NaLuTe2 (P-6m2)

NaLuTe2 was built from CsLuTe2 (P63/mmc) by replacing Cs by Na, then rearranging the Na and Lu atoms into a pattern of space group P-6m2.

How was it computed?
The geometry is from r2SCAN (our DFT code, 500 eV cutoff) under symmetry constraints. Values from PBEsol (our DFT code) and the machine-learned potential PET-OMAD-S follow a separate relaxation.

Computing times, on virtual CPUs of a shared AMD EPYC server
Method | k-points | One run
r2SCAN (our DFT code) | 8×8×1 | 76 s on 2 CPUs
r2SCAN (VASP) | 8×8×1 | not given
PBEsol (our DFT code) | 8×8×1 | 63 s on 1 CPU
TPSS (VASP) | 8×8×1 | not given
mTASK (VASP) | 8×8×1 | not given
HISS (our DFT code) | 5×5×1 | 90 s on 4 CPUs
HSE06 (our DFT code) | 5×5×1 | 85 s on 4 CPUs
PET-OMAD-S | n/a | under 1 s on 1 CPU
One run is the wall time to compute the 16-atom cell from scratch, at fixed geometry with those k-points, plus any analysis of its bands, orbitals and charges, which differs between methods.

A machine-learned potential finds that this structure, once disturbed, distorts and gains at least 21 meV per atom. The density of states is a broadened average over interpolated bands, and can be 20% or more from the value at the Fermi level itself.

Where are the atoms?
data_NaLuTe2
_symmetry_space_group_name_H-M 'P-6m2'
_symmetry_Int_Tables_number 187
_cell_length_a 4.201
_cell_length_b 4.201
_cell_length_c 31.99
_cell_angle_alpha 90
_cell_angle_beta 90
_cell_angle_gamma 120
loop_
_atom_site_label
_atom_site_fract_x
_atom_site_fract_y
_atom_site_fract_z
Te1 0.3333 0.6667 0.2047
Te2 0.3333 0.6667 0.3214
Te3 0.6667 0.3333 0.069
Te4 0.6667 0.3333 0.4328
Na1 0.3333 0.6667 0
Na2 0.3333 0.6667 0.5
Lu1 0.6667 0.3333 0.259
Na3 0 0 0.1287
Lu2 0 0 0.3782

What does the calculation predict?
Method | Formation energy (eV/atom) | Volume per atom (Å³) | Bulk modulus (GPa) | Density of states within 0.4 eV of E_F (states/eV per atom)
r2SCAN | −1.182 | 30.56 | n/a | 0.41
PBEsol | −0.982 | 29.33 | n/a | 0.40
PET-OMAD-S | −0.917 | 29.36 | 28 | n/a

It has no band gap in r2SCAN, and the states at the Fermi level are mainly Te p and Lu d.

What is known of its stability?
At 0 K, PET-OMAD-S finds it unstable, with imaginary vibration in a supercell of 64 atoms (down to 45i cm⁻¹). In r2SCAN another ordering, of space group P63/mmc, lies 298 meV/atom lower.